Relaxed structures: Ni3Si

A uniaxial stress strained Ni3Si along [111]. Positive strain is tensile. The atoms and the rest of the lattice relaxed, so that the only stress is the imposed one.

Ni3Si (Pm-3m), -1.6% uniaxial strain along [111], relaxed in PBEsol (our DFT code):
{"group": "R-3m", "cell": {"a": 4.915, "c": 5.899}, "sites": [["Ni", "9e", 0, 0.5, 0], ["Si", "3a", 0, 0, 0]]}

Ni3Si (Pm-3m), -1.6% uniaxial strain along [111], relaxed in PBE (VASP):
{"group": "R-3m", "cell": {"a": 4.979, "c": 5.976}, "sites": [["Ni", "9e", 0, 0.5, 0], ["Si", "3a", 0, 0, 0]]}

Ni3Si (Pm-3m), -0.8% uniaxial strain along [111], relaxed in PBEsol (our DFT code):
{"group": "R-3m", "cell": {"a": 4.904, "c": 5.947}, "sites": [["Ni", "9e", 0, 0.5, 0], ["Si", "3a", 0, 0, 0]]}

Ni3Si (Pm-3m), -0.8% uniaxial strain along [111], relaxed in PBE (VASP):
{"group": "R-3m", "cell": {"a": 4.968, "c": 6.024}, "sites": [["Ni", "9e", 0, 0.5, 0], ["Si", "3a", 0, 0, 0]]}

Ni3Si (Pm-3m), +0.8% uniaxial strain along [111], relaxed in PBEsol (our DFT code):
{"group": "R-3m", "cell": {"a": 4.885, "c": 6.043}, "sites": [["Ni", "9e", 0, 0.5, 0], ["Si", "3a", 0, 0, 0]]}

Ni3Si (Pm-3m), +0.8% uniaxial strain along [111], relaxed in PBE (VASP):
{"group": "R-3m", "cell": {"a": 4.949, "c": 6.121}, "sites": [["Ni", "9e", 0, 0.5, 0], ["Si", "3a", 0, 0, 0]]}

Ni3Si (Pm-3m), +1.6% uniaxial strain along [111], relaxed in PBEsol (our DFT code):
{"group": "R-3m", "cell": {"a": 4.877, "c": 6.091}, "sites": [["Ni", "9e", 0, 0.5, 0], ["Si", "3a", 0, 0, 0]]}

Ni3Si (Pm-3m), +1.6% uniaxial strain along [111], relaxed in PBE (VASP):
{"group": "R-3m", "cell": {"a": 4.94, "c": 6.17}, "sites": [["Ni", "9e", 0, 0.5, 0], ["Si", "3a", 0, 0, 0]]}

Ni3Si (Pm-3m), +1.6% uniaxial strain along [111], relaxed in r2SCAN (our DFT code):
{"group": "R-3m", "cell": {"a": 4.881, "c": 6.096}, "sites": [["Ni", "9e", 0, 0.5, 0], ["Si", "3a", 0, 0, 0]]}

Ni3Si (Pm-3m), +1.6% uniaxial strain along [111], relaxed in LDA (CP2K):
{"group": "R-3m", "cell": {"a": 4.828, "c": 6.032}, "sites": [["Ni", "9e", 0, 0.5, 0], ["Si", "3a", 0, 0, 0]]}

Ni3Si (Pm-3m), +1.6% uniaxial strain along [111], other dimensions held, relaxed in PBEsol (our DFT code):
{"group": "R-3m", "cell": {"a": 4.895, "c": 6.091}, "sites": [["Ni", "9e", 0, 0.5, 0], ["Si", "3a", 0, 0, 0]]}

Ni3Si (Pm-3m), +1.6% uniaxial strain along [111], other dimensions held, relaxed in PBE (VASP):
{"group": "R-3m", "cell": {"a": 4.958, "c": 6.17}, "sites": [["Ni", "9e", 0, 0.5, 0], ["Si", "3a", 0, 0, 0]]}
